Magnetic moments of Ho3Mn2Te3Se4 (P63)

The starting structure is that of Dy3CuSnSe7 (P63), with Dy replaced by Ho, Cu replaced by Mn, Sn replaced by Mn, and the Se on one of its sites replaced by Te.

VASP relaxed the atoms and the lattice in PBE, with PBE PAW potentials (Mn_pv, Se, Te, Ho_3), a 520 eV cutoff, Gaussian smearing of 0.05 eV and 3×3×4 k-points along the computed cell's own vectors. The spins are collinear and spin–orbit coupling is left out, so no moment has an orbital part. An atom's moment is the part within a sphere round it, so the atoms' moments needn't add up to the cell's. In a test, such moments on V to Ni lay typically 0.2 to 0.4 μB from measured ordered moments. In a test, a search of spin orders like the one below ended with antiparallel spins for three in four known antiferromagnets, and with parallel ones for seven in eight ferromagnets.

Computing times, on virtual CPUs of a shared Intel Xeon server
Method | k-points | Work | Runs | Total CPU time
PBE (VASP) | 3×3×4 | 1 cell of 24 atoms, relaxed | 4 | 4 h
A total includes any relaxation, mostly from another method's geometry, and further runs for band edges, spin states, other properties or references, whose cells and meshes can differ.

The atoms moved far, or the cell changed much in shape, as it relaxed. So its bonds may not be those of the starting structure. The 4f electrons of Ho are frozen in the core, as in Ho³⁺, so no computed moment includes theirs. By Hund's rules the free ion has 10 μB, from spin and orbit together, and a crystal's field can lower that. The PBE formation energy is against the pure elements, each relaxed by the same method. It includes the fitted corrections of Wang et al. (2021) that the Materials Project uses: −0.472 eV for each Se and −0.422 eV for each Te. In a test on known compounds, such values lay typically 0.05 eV per atom from measured enthalpies, and over 0.18 in one case of ten. It doesn't show whether the crystal is stable against other compounds.

The crystal is hexagonal, P63 (No. 173), with a = 10.352 Å, c = 6.729 Å. These and the sites are of the conventional cell, and the computed one has 24 atoms.

Element | Site | Position | Spin moment in PBE, without the 4f electrons of Ho (μB)
Mn | 2a | 0, 0, 0.1997 | 3.72
Mn | 2b | 1/3, 2/3, 0.2897 | 4.04
Se | 6c | 0.0861, 0.5137, 0.1277 | 0.03
Se | 2b | 2/3, 1/3, 0.1627 | 0.01
Te | 6c | 0.1444, 0.2505, 0.4521 | −0.01
Ho | 6c | 0.4026, 0.1619, 0.3817 | 0.09

Net spin moment of the 24-atom cell, without the 4f electrons of Ho: PBE gives 17.71 μB
Formation energy: PBE gives −1.353 eV/atom
Volume: PBE gives 26.02 Å³ per atom

In PBE the state given has parallel spins, and no gap or one of under 0.1 eV. Its spins started with sizes of 5 μB on Mn. The crystal was first relaxed from a start with parallel spins, and two other patterns of signs were then tried at that geometry. The first state is the one given. The nearest other had antiparallel spins that don't cancel, with a net moment of 7.81 μB for this cell, and lay 7 meV per atom of Mn above it. So small a difference leaves the true order open. The relaxation kept the symmetry of the atoms and their starting spins. Any distortions of under 0.02 Å were then averaged out.